Y2HfTaZn12 (P-6m2)

This crystal was derived from YZrZn6 (P-6m2) by replacing 50% of the Zr by Hf in an ordered pattern, then replacing Zr by Ta.

Method
VASP relaxed the cell in r2SCAN, with PBE PAW potentials (Zn, Y_sv, Hf_pv, Ta_pv), a 450 eV cutoff, Gaussian smearing of 0.1 eV. A copy was also relaxed with PBEsol (VASP) and the machine-learned potential MACE-MPA-0.

Computing times, on virtual CPUs of a shared Intel Xeon server
Method | k-points | One run
r2SCAN (VASP) | 6×6×4 | 3.7 min on 16 CPUs
PBEsol (VASP) | 6×6×4 | 2.3 min on 4 CPUs
OFR2 (VASP) | 6×6×4 | 3.6 min on 8 CPUs
rSCAN (VASP) | 6×6×4 | 5.5 min on 8 CPUs
MACE-MPA-0 | n/a | under 1 s on 1 CPU
One run is the wall time to compute the 16-atom cell from scratch, at fixed geometry with those k-points, plus any analysis of its bands, orbitals and charges, which differs between methods.

Optical values are for the mean permittivity over polarisations, from direct transitions, broadened by 0.1 eV or more, and lack excitons, local fields and phonons. They have a k-mesh of their own (8×8×6), which can leave them a few per cent off. Free electrons have Gaussian fillings of 0.2 eV here, and an assumed damping of 0.1 eV. In tests on known metals, the reflectance of orange or red light was typically 5 points off, but up to 30 in coloured ones such as copper and gold. In tests on known crystals, the index and extinction at 193 nm were typically 0.1 off, and at times 0.6.

Structure
data_Y2HfTaZn12
_symmetry_space_group_name_H-M 'P-6m2'
_symmetry_Int_Tables_number 187
_cell_length_a 5.916
_cell_length_b 5.916
_cell_length_c 8.686
_cell_angle_alpha 90
_cell_angle_beta 90
_cell_angle_gamma 120
loop_
_atom_site_label
_atom_site_fract_x
_atom_site_fract_y
_atom_site_fract_z
Zn1 0.1718 0.3436 0.2526
Zn2 0.0326 0.5163 0
Zn3 0.0316 0.5158 0.5
Y1 0.6667 0.3333 0.2498
Hf1 0 0 0
Ta1 0 0 0.5

Properties
Property | Method and value
Formation energy (eV/atom) | r2SCAN gives −0.199, PBEsol gives −0.188, MACE-MPA-0 gives −0.185
Volume per atom (Å³) | r2SCAN gives 16.45, PBEsol gives 16.11, MACE-MPA-0 gives 16.82
Reflectance at 589 nm (%) | r2SCAN gives 53.7, PBEsol gives 53.6
Refractive index at 589 nm | r2SCAN gives 2.66, PBEsol gives 2.82
Extinction coefficient at 193 nm | r2SCAN gives 2.41, PBEsol gives 2.55
Bulk modulus (GPa) | MACE-MPA-0 gives 81

It has no band gap in r2SCAN.

Stability
At 0 K, MACE-MPA-0 finds no imaginary vibration in a supercell of 64 atoms.